Relaxed structures: Ti2Rh9Zn

One point defect at a time was put into Ti2Rh9Zn: Rh-on-Ti antisite; Ti-on-Zn antisite. The perfect cell has 48 atoms. Its lattice was held, and the atoms relaxed.

Ti2Rh9Zn (P4/mmm), relaxed in r2SCAN:
{"group": "P4/mmm", "cell": {"a": 3.809, "c": 11.463}, "sites": [["Rh", "1c", 0.5, 0.5, 0], ["Rh", "2e", 0, 0.5, 0.5], ["Rh", "2h", 0.5, 0.5, 0.3346], ["Rh", "4i", 0, 0.5, 0.1677], ["Ti", "2g", 0, 0, 0.3295], ["Zn", "1a", 0, 0, 0]]}

Ti2Rh9Zn (P4/mmm), relaxed in PBEsol:
{"group": "P4/mmm", "cell": {"a": 3.789, "c": 11.403}, "sites": [["Rh", "1c", 0.5, 0.5, 0], ["Rh", "2e", 0, 0.5, 0.5], ["Rh", "2h", 0.5, 0.5, 0.3345], ["Rh", "4i", 0, 0.5, 0.1676], ["Ti", "2g", 0, 0, 0.3301], ["Zn", "1a", 0, 0, 0]]}

Ti2Rh9Zn (P4/mmm), relaxed in r2SCAN+D3(BJ)-ATM:
{"group": "P4/mmm", "cell": {"a": 3.802, "c": 11.44}, "sites": [["Rh", "1c", 0.5, 0.5, 0], ["Rh", "2e", 0, 0.5, 0.5], ["Rh", "2h", 0.5, 0.5, 0.3345], ["Rh", "4i", 0, 0.5, 0.1676], ["Ti", "2g", 0, 0, 0.3296], ["Zn", "1a", 0, 0, 0]]}

A neutral Rh-on-Ti antisite in Ti2Rh9Zn (P4/mmm), 48-atom cell, relaxed in r2SCAN:
{"group": "I4mm", "cell": {"a": 7.619, "c": 22.925}, "sites": [["Rh", "2a", 0, 0, 0.1648], ["Rh", "8c", 0.2488, 0.2488, 0.1673], ["Rh", "8c", 0.2496, 0.2496, 0.9999], ["Rh", "8c", 0.2497, 0.2497, 0.3326], ["Rh", "8d", 0, 0.2488, 0.2496], ["Rh", "8d", 0, 0.2488, 0.0841], ["Rh", "8d", 0, 0.2492, 0.5843], ["Rh", "8d", 0, 0.2502, 0.7497], ["Rh", "8d", 0, 0.2506, 0.4165], ["Rh", "8d", 0, 0.2508, 0.9159], ["Ti", "2a", 0, 0, 0.3367], ["Ti", "2a", 0, 0, 0.6644], ["Ti", "2a", 0, 0, 0.835], ["Ti", "4b", 0, 0.5, 0.1645], ["Ti", "4b", 0, 0.5, 0.335], ["Zn", "2a", 0, 0, 0.4999], ["Zn", "2a", 0, 0, 0.999], ["Zn", "4b", 0, 0.5, 0.0008]]}

A neutral Rh-on-Ti antisite in Ti2Rh9Zn (P4/mmm), 48-atom cell, relaxed in PBEsol:
{"group": "I4mm", "cell": {"a": 7.578, "c": 22.805}, "sites": [["Rh", "2a", 0, 0, 0.165], ["Rh", "8c", 0.2487, 0.2487, 0.1672], ["Rh", "8c", 0.2496, 0.2496, 0.9999], ["Rh", "8c", 0.2496, 0.2496, 0.3326], ["Rh", "8d", 0, 0.2486, 0.2495], ["Rh", "8d", 0, 0.2488, 0.0841], ["Rh", "8d", 0, 0.2492, 0.5843], ["Rh", "8d", 0, 0.2503, 0.7497], ["Rh", "8d", 0, 0.2506, 0.4165], ["Rh", "8d", 0, 0.2507, 0.9159], ["Ti", "2a", 0, 0, 0.3364], ["Ti", "2a", 0, 0, 0.6648], ["Ti", "2a", 0, 0, 0.8347], ["Ti", "4b", 0, 0.5, 0.1647], ["Ti", "4b", 0, 0.5, 0.3349], ["Zn", "2a", 0, 0, 0.4999], ["Zn", "2a", 0, 0, 0.9991], ["Zn", "4b", 0, 0.5, 0.0007]]}

A neutral Rh-on-Ti antisite in Ti2Rh9Zn (P4/mmm), 48-atom cell, relaxed in r2SCAN+D3(BJ)-ATM:
{"group": "I4mm", "cell": {"a": 7.603, "c": 22.88}, "sites": [["Rh", "2a", 0, 0, 0.1648], ["Rh", "8c", 0.2488, 0.2488, 0.1673], ["Rh", "8c", 0.2496, 0.2496, 0.9999], ["Rh", "8c", 0.2497, 0.2497, 0.3327], ["Rh", "8d", 0, 0.2488, 0.2496], ["Rh", "8d", 0, 0.2489, 0.084], ["Rh", "8d", 0, 0.2492, 0.5842], ["Rh", "8d", 0, 0.2502, 0.7497], ["Rh", "8d", 0, 0.2506, 0.4165], ["Rh", "8d", 0, 0.2508, 0.916], ["Ti", "2a", 0, 0, 0.3367], ["Ti", "2a", 0, 0, 0.6644], ["Ti", "2a", 0, 0, 0.835], ["Ti", "4b", 0, 0.5, 0.1646], ["Ti", "4b", 0, 0.5, 0.335], ["Zn", "2a", 0, 0, 0.4999], ["Zn", "2a", 0, 0, 0.9991], ["Zn", "4b", 0, 0.5, 0.0008]]}

A neutral Ti-on-Zn antisite in Ti2Rh9Zn (P4/mmm), 48-atom cell, relaxed in r2SCAN:
{"group": "I4/mmm", "cell": {"a": 7.619, "c": 22.925}, "sites": [["Rh", "8h", 0.2482, 0.2482, 0.5], ["Rh", "16m", 0.2498, 0.2498, 0.1671], ["Rh", "16n", 0, 0.2496, 0.2499], ["Rh", "16n", 0, 0.2498, 0.0836], ["Rh", "16n", 0, 0.251, 0.4168], ["Ti", "2a", 0, 0, 0], ["Ti", "4e", 0, 0, 0.1638], ["Ti", "4e", 0, 0, 0.3365], ["Ti", "8g", 0, 0.5, 0.1666], ["Zn", "2b", 0, 0, 0.5], ["Zn", "4c", 0, 0.5, 0]]}

A neutral Ti-on-Zn antisite in Ti2Rh9Zn (P4/mmm), 48-atom cell, relaxed in PBEsol:
{"group": "I4/mmm", "cell": {"a": 7.578, "c": 22.805}, "sites": [["Rh", "8h", 0.2483, 0.2483, 0.5], ["Rh", "16m", 0.2498, 0.2498, 0.1671], ["Rh", "16n", 0, 0.2497, 0.2499], ["Rh", "16n", 0, 0.2497, 0.0835], ["Rh", "16n", 0, 0.2509, 0.4167], ["Ti", "2a", 0, 0, 0], ["Ti", "4e", 0, 0, 0.1643], ["Ti", "4e", 0, 0, 0.3361], ["Ti", "8g", 0, 0.5, 0.1667], ["Zn", "2b", 0, 0, 0.5], ["Zn", "4c", 0, 0.5, 0]]}

A neutral Ti-on-Zn antisite in Ti2Rh9Zn (P4/mmm), 48-atom cell, relaxed in r2SCAN+D3(BJ)-ATM:
{"group": "I4/mmm", "cell": {"a": 7.603, "c": 22.88}, "sites": [["Rh", "8h", 0.2482, 0.2482, 0.5], ["Rh", "16m", 0.2498, 0.2498, 0.1671], ["Rh", "16n", 0, 0.2496, 0.2499], ["Rh", "16n", 0, 0.2498, 0.0835], ["Rh", "16n", 0, 0.251, 0.4168], ["Ti", "2a", 0, 0, 0], ["Ti", "4e", 0, 0, 0.1639], ["Ti", "4e", 0, 0, 0.3364], ["Ti", "8g", 0, 0.5, 0.1666], ["Zn", "2b", 0, 0, 0.5], ["Zn", "4c", 0, 0.5, 0]]}
